Orthorhombic YZn4Ga2 from first principles

The starting structure is a calculated one from the Alexandria database (agm003461461).

VASP relaxed the cell in r2SCAN, with PBE PAW potentials (Zn, Ga_d, Y_sv), a 450 eV cutoff, Gaussian smearing of 0.1 eV. A copy was also relaxed with the machine-learned potential PET-MAD-S 1.6.

Computing times, on virtual CPUs of a shared AMD EPYC server
Method | k-points | One run
r2SCAN (VASP) | 10×10×9 | not given
r2SCAN (GPAW) | 10×10×9 | 8.6 min on 8 CPUs
MGGAC (VASP) | 10×10×9 | not given
PET-MAD-S 1.6 | n/a | under 1 s on 1 CPU
One run is the wall time to compute the 7-atom cell from scratch, at fixed geometry with those k-points, plus any analysis of its bands, orbitals and charges, which differs between methods.

The density of states is a broadened average over interpolated bands, and can be 20% or more from the value at the Fermi level itself.

The crystal is orthorhombic (Cmmm). Its primitive cell in extended XYZ format, in Å:
7
Lattice="2.0319 -7.2112 0 2.0319 7.2112 0 0 0 4.0311" pbc="T T T"
Zn 2.032 -2.75 0
Zn 2.032 2.75 0
Zn 2.032 -4.525 2.016
Zn 2.032 4.525 2.016
Ga 2.032 -1.214 2.016
Ga 2.032 1.214 2.016
Y 0 0 0

Method | Formation energy (eV/atom) | Volume per atom (Å³) | Bulk modulus (GPa) | Density of states at E_F (states/eV per atom)
r2SCAN | −0.338 | 16.88 | n/a | 0.28
PET-MAD-S 1.6 | −0.352 | 16.83 | 80 | n/a

It has no band gap in r2SCAN.

At 0 K, PET-MAD-S 1.6 finds it unstable, with imaginary vibration at the zone centre (down to 75i cm⁻¹).